Computed properties of Co5CuSn6 (P-3m1)

This crystal was derived from Au5CuSn6 (P-3m1; itself made from AuSn by substitution) by replacing Au by Co.

VASP relaxed the cell in LDA, with PBE PAW potentials (Co, Cu, Sn_d), a 500 eV cutoff, Gaussian smearing of 0.1 eV. A copy was also relaxed with the machine-learned potential PET-OMat-S and MS2 (VASP).

Computing times, on virtual CPUs of a shared server
Method | k-points | One run
LDA (VASP) | 9×9×2 | 3.5 min on 2 CPUs
MS2 (VASP) | 9×9×2 | 3.9 min on 16 CPUs
PET-OMat-S | n/a | under 1 s on 1 CPU
One run is the wall time to compute the 12-atom cell from scratch, at fixed geometry with those k-points, plus any analysis of its bands, orbitals and charges, which differs between methods.

The density of states is a broadened average over interpolated bands, and can be 20% or more from the value at the Fermi level itself. The properties listed below are for a state with no moment on Co.

The crystal is trigonal (P-3m1). Its primitive cell in extended XYZ format, in Å:
12
Lattice="3.8647 0 0 -1.9324 3.347 0 0 0 15.1048" pbc="T T T"
Cu 0 0 0
Sn 1.932 1.116 3.814
Sn 0 2.231 1.389
Sn 1.932 1.116 8.802
Sn 0 2.231 6.303
Sn 1.932 1.116 13.716
Sn 0 2.231 11.291
Co 0 0 2.548
Co 0 0 7.552
Co 0 0 5.045
Co 0 0 12.557
Co 0 0 10.06

At 0 K, PET-OMat-S finds no imaginary vibration in a supercell of 48 atoms.

Property | LDA | PET-OMat-S | MS2
Formation energy (eV/atom) | −0.114 | −0.025 | n/a
Volume per atom (Å³) | 16.28 | 17.58 | 16.65
Bulk modulus (GPa) | n/a | 100 | n/a
Density of states within 0.4 eV of E_F (states/eV per atom) | 0.81 | n/a | 0.69

It has no band gap in LDA, and the states at the Fermi level are mainly Co d.